Relaxed structures: MnFe2Ni

In MnFe2Ni, every Ni atom was replaced by Co, Pd or Pt. Each began in the structure of MnFe2Ni, and the atoms and the lattice relaxed within its symmetry.

MnFe2Co (I4/mmm), spin-polarized, relaxed in r2SCAN (doubtful):
{"group": "I4/mmm", "cell": {"a": 3.479, "c": 8.098}, "sites": [["Co", "2b", 0, 0, 0.5], ["Fe", "4d", 0, 0.5, 0.25], ["Mn", "2a", 0, 0, 0]]}

MnFe2Pd (I4/mmm), spin-polarized, not the ground state, relaxed in r2SCAN:
{"group": "I4/mmm", "cell": {"a": 3.624, "c": 8.271}, "sites": [["Fe", "4d", 0, 0.5, 0.25], ["Mn", "2a", 0, 0, 0], ["Pd", "2b", 0, 0, 0.5]]}

MnFe2Pt (I4/mmm), spin-polarized, not the ground state, relaxed in HSE06:
{"group": "I4/mmm", "cell": {"a": 3.679, "c": 8.493}, "sites": [["Fe", "4d", 0, 0.5, 0.25], ["Mn", "2a", 0, 0, 0], ["Pt", "2b", 0, 0, 0.5]]}

MnFe2Pt (I4/mmm), held on the lattice of MnFe2Ni, spin-polarized, relaxed in PBEsol (doubtful):
{"group": "I4/mmm", "cell": {"a": 3.455, "c": 7.15}, "sites": [["Fe", "4d", 0, 0.5, 0.25], ["Mn", "2a", 0, 0, 0], ["Pt", "2b", 0, 0, 0.5]]}

MnFe2Pt (I4/mmm), held on the lattice of MnFe2Ni, spin-polarized, relaxed in r2SCAN (doubtful):
{"group": "I4/mmm", "cell": {"a": 3.482, "c": 7.986}, "sites": [["Fe", "4d", 0, 0.5, 0.25], ["Mn", "2a", 0, 0, 0], ["Pt", "2b", 0, 0, 0.5]]}
